Relaxed structures: HfTaAg

In HfTaAg, every Ag atom was replaced by Cd or Au. Each began in the structure of HfTaAg, and the atoms and the lattice relaxed within its symmetry.

HfTaAg (P4/nmm), relaxed in GAM (VASP):
{"group": "P4/nmm", "origin": 2, "cell": {"a": 3.427, "c": 9.987}, "sites": [["Ag", "2c", 0.25, 0.25, 0.0792], ["Hf", "2c", 0.25, 0.25, 0.7477], ["Ta", "2c", 0.25, 0.25, 0.4242]]}

HfTaAg (P4/nmm), relaxed in LAK (VASP):
{"group": "P4/nmm", "origin": 2, "cell": {"a": 3.468, "c": 9.935}, "sites": [["Ag", "2c", 0.25, 0.25, 0.0797], ["Hf", "2c", 0.25, 0.25, 0.7503], ["Ta", "2c", 0.25, 0.25, 0.424]]}

HfTaAg (P4/nmm), relaxed in HSE12 (our DFT code):
{"group": "P4/nmm", "origin": 2, "cell": {"a": 3.434, "c": 9.696}, "sites": [["Ag", "2c", 0.25, 0.25, 0.0777], ["Hf", "2c", 0.25, 0.25, 0.7535], ["Ta", "2c", 0.25, 0.25, 0.4242]]}

HfTaAg (P4/nmm), relaxed in LDA (SIESTA):
{"group": "P4/nmm", "origin": 2, "cell": {"a": 3.337, "c": 9.547}, "sites": [["Ag", "2c", 0.25, 0.25, 0.0773], ["Hf", "2c", 0.25, 0.25, 0.7546], ["Ta", "2c", 0.25, 0.25, 0.422]]}

HfTaCd (P4/nmm), relaxed in PBEsol (our DFT code):
{"group": "P4/nmm", "origin": 2, "cell": {"a": 3.331, "c": 10.664}, "sites": [["Cd", "2c", 0.25, 0.25, 0.0815], ["Hf", "2c", 0.25, 0.25, 0.7314], ["Ta", "2c", 0.25, 0.25, 0.4286]]}

HfTaCd (P4/nmm), relaxed in GAM (VASP):
{"group": "P4/nmm", "origin": 2, "cell": {"a": 3.38, "c": 11.0}, "sites": [["Cd", "2c", 0.25, 0.25, 0.0854], ["Hf", "2c", 0.25, 0.25, 0.7277], ["Ta", "2c", 0.25, 0.25, 0.429]]}

HfTaCd (P4/nmm), relaxed in LAK (VASP):
{"group": "P4/nmm", "origin": 2, "cell": {"a": 3.412, "c": 11.085}, "sites": [["Cd", "2c", 0.25, 0.25, 0.085], ["Hf", "2c", 0.25, 0.25, 0.7268], ["Ta", "2c", 0.25, 0.25, 0.428]]}

HfTaCd (P4/nmm), relaxed in HSE12 (our DFT code):
{"group": "P4/nmm", "origin": 2, "cell": {"a": 3.364, "c": 10.907}, "sites": [["Cd", "2c", 0.25, 0.25, 0.0818], ["Hf", "2c", 0.25, 0.25, 0.7278], ["Ta", "2c", 0.25, 0.25, 0.4285]]}

HfTaCd (P4/nmm), relaxed in HSE06 (our DFT code):
{"group": "P4/nmm", "origin": 2, "cell": {"a": 3.357, "c": 10.957}, "sites": [["Cd", "2c", 0.25, 0.25, 0.0823], ["Hf", "2c", 0.25, 0.25, 0.7276], ["Ta", "2c", 0.25, 0.25, 0.4288]]}

HfTaCd (P4/nmm), relaxed in LDA (SIESTA):
{"group": "P4/nmm", "origin": 2, "cell": {"a": 3.289, "c": 10.508}, "sites": [["Cd", "2c", 0.25, 0.25, 0.0812], ["Hf", "2c", 0.25, 0.25, 0.733], ["Ta", "2c", 0.25, 0.25, 0.428]]}

HfTaAu (P4/nmm), relaxed in GAM (VASP):
{"group": "P4/nmm", "origin": 2, "cell": {"a": 3.462, "c": 9.667}, "sites": [["Au", "2c", 0.25, 0.25, 0.0847], ["Hf", "2c", 0.25, 0.25, 0.7556], ["Ta", "2c", 0.25, 0.25, 0.4241]]}

HfTaAu (P4/nmm), relaxed in LAK (VASP):
{"group": "P4/nmm", "origin": 2, "cell": {"a": 3.516, "c": 9.55}, "sites": [["Au", "2c", 0.25, 0.25, 0.0893], ["Hf", "2c", 0.25, 0.25, 0.7613], ["Ta", "2c", 0.25, 0.25, 0.4257]]}

HfTaAu (P4/nmm), relaxed in HSE12 (our DFT code):
{"group": "P4/nmm", "origin": 2, "cell": {"a": 3.482, "c": 9.391}, "sites": [["Au", "2c", 0.25, 0.25, 0.085], ["Hf", "2c", 0.25, 0.25, 0.7626], ["Ta", "2c", 0.25, 0.25, 0.4279]]}

HfTaAu (P4/nmm), relaxed in HSE06 (our DFT code):
{"group": "P4/nmm", "origin": 2, "cell": {"a": 3.481, "c": 9.393}, "sites": [["Au", "2c", 0.25, 0.25, 0.0852], ["Hf", "2c", 0.25, 0.25, 0.7623], ["Ta", "2c", 0.25, 0.25, 0.4275]]}

HfTaAu (P4/nmm), relaxed in LDA (SIESTA):
{"group": "P4/nmm", "origin": 2, "cell": {"a": 3.386, "c": 9.34}, "sites": [["Au", "2c", 0.25, 0.25, 0.0849], ["Hf", "2c", 0.25, 0.25, 0.7595], ["Ta", "2c", 0.25, 0.25, 0.4238]]}

HfTaCd (P4/nmm), held on the lattice of HfTaAg, relaxed in r2SCAN (our DFT code):
{"group": "P4/nmm", "origin": 2, "cell": {"a": 3.415, "c": 9.684}, "sites": [["Cd", "2c", 0.25, 0.25, 0.0793], ["Hf", "2c", 0.25, 0.25, 0.7395], ["Ta", "2c", 0.25, 0.25, 0.4226]]}

HfTaCd (P4/nmm), held on the lattice of HfTaAg, relaxed in PBEsol (our DFT code):
{"group": "P4/nmm", "origin": 2, "cell": {"a": 3.384, "c": 9.615}, "sites": [["Cd", "2c", 0.25, 0.25, 0.0792], ["Hf", "2c", 0.25, 0.25, 0.7398], ["Ta", "2c", 0.25, 0.25, 0.4225]]}

HfTaCd (P4/nmm), held on the lattice of HfTaAg, relaxed in GAM (VASP):
{"group": "P4/nmm", "origin": 2, "cell": {"a": 3.427, "c": 9.987}, "sites": [["Cd", "2c", 0.25, 0.25, 0.0817], ["Hf", "2c", 0.25, 0.25, 0.7353], ["Ta", "2c", 0.25, 0.25, 0.4249]]}

HfTaCd (P4/nmm), held on the lattice of HfTaAg, relaxed in LAK (VASP):
{"group": "P4/nmm", "origin": 2, "cell": {"a": 3.468, "c": 9.935}, "sites": [["Cd", "2c", 0.25, 0.25, 0.081], ["Hf", "2c", 0.25, 0.25, 0.7364], ["Ta", "2c", 0.25, 0.25, 0.4235]]}

HfTaCd (P4/nmm), held on the lattice of HfTaAg, relaxed in HSE12 (our DFT code):
{"group": "P4/nmm", "origin": 2, "cell": {"a": 3.435, "c": 9.696}, "sites": [["Cd", "2c", 0.25, 0.25, 0.0799], ["Hf", "2c", 0.25, 0.25, 0.7379], ["Ta", "2c", 0.25, 0.25, 0.423]]}

HfTaCd (P4/nmm), held on the lattice of HfTaAg, relaxed in HSE06 (our DFT code):
{"group": "P4/nmm", "origin": 2, "cell": {"a": 3.43, "c": 9.713}, "sites": [["Cd", "2c", 0.25, 0.25, 0.0801], ["Hf", "2c", 0.25, 0.25, 0.7378], ["Ta", "2c", 0.25, 0.25, 0.4232]]}

HfTaCd (P4/nmm), held on the lattice of HfTaAg, relaxed in LDA (SIESTA):
{"group": "P4/nmm", "origin": 2, "cell": {"a": 3.337, "c": 9.548}, "sites": [["Cd", "2c", 0.25, 0.25, 0.0795], ["Hf", "2c", 0.25, 0.25, 0.74], ["Ta", "2c", 0.25, 0.25, 0.4223]]}
